Relaxed structures: Ti2GeSi3

Biaxial strain was applied to Ti2GeSi3 in the (001) plane. Positive strain is tensile. Indices refer to the conventional cell of the ordered crystal (P2/c). The atoms and the rest of the lattice relaxed, so that the only stress is the imposed one.

Ti2GeSi3 (P2/c), -2% biaxial strain in the (001) plane, relaxed in PBEsol (VASP):
{"group": "P2/c", "cell": {"a": 4.718, "b": 8.112, "c": 4.909, "beta": 118.76}, "sites": [["Ge", "2f", 0.5, 0.0433, 0.25], ["Si", "2e", 0, 0.2169, 0.25], ["Si", "2e", 0, 0.4611, 0.75], ["Si", "2f", 0.5, 0.2928, 0.75], ["Ti", "2e", 0, 0.1273, 0.75], ["Ti", "2f", 0.5, 0.3766, 0.25]]}

Ti2GeSi3 (P2/c), -1% biaxial strain in the (001) plane, relaxed in PBEsol (VASP):
{"group": "P2/c", "cell": {"a": 4.766, "b": 8.194, "c": 4.911, "beta": 119.08}, "sites": [["Ge", "2f", 0.5, 0.0438, 0.25], ["Si", "2e", 0, 0.2168, 0.25], ["Si", "2e", 0, 0.4611, 0.75], ["Si", "2f", 0.5, 0.2931, 0.75], ["Ti", "2e", 0, 0.1276, 0.75], ["Ti", "2f", 0.5, 0.3766, 0.25]]}

Ti2GeSi3 (P2/c), +1% biaxial strain in the (001) plane, relaxed in PBEsol (VASP):
{"group": "P2/c", "cell": {"a": 4.862, "b": 8.36, "c": 4.917, "beta": 119.7}, "sites": [["Ge", "2f", 0.5, 0.0448, 0.25], ["Si", "2e", 0, 0.2165, 0.25], ["Si", "2e", 0, 0.4612, 0.75], ["Si", "2f", 0.5, 0.2937, 0.75], ["Ti", "2e", 0, 0.1283, 0.75], ["Ti", "2f", 0.5, 0.3768, 0.25]]}

Ti2GeSi3 (P2/c), +2% biaxial strain in the (001) plane, relaxed in PBEsol (VASP):
{"group": "P2/c", "cell": {"a": 4.91, "b": 8.443, "c": 4.92, "beta": 120.01}, "sites": [["Ge", "2f", 0.5, 0.0455, 0.25], ["Si", "2e", 0, 0.2163, 0.25], ["Si", "2e", 0, 0.4611, 0.75], ["Si", "2f", 0.5, 0.2941, 0.75], ["Ti", "2e", 0, 0.1289, 0.75], ["Ti", "2f", 0.5, 0.3769, 0.25]]}

Ti2GeSi3 (P2/c), +2% biaxial strain in the (001) plane, other dimensions held, relaxed in PBEsol (VASP):
{"group": "P2/c", "cell": {"a": 4.91, "b": 8.443, "c": 4.938, "beta": 119.87}, "sites": [["Ge", "2f", 0.5, 0.0454, 0.25], ["Si", "2e", 0, 0.2164, 0.25], ["Si", "2e", 0, 0.4612, 0.75], ["Si", "2f", 0.5, 0.2939, 0.75], ["Ti", "2e", 0, 0.1288, 0.75], ["Ti", "2f", 0.5, 0.3769, 0.25]]}
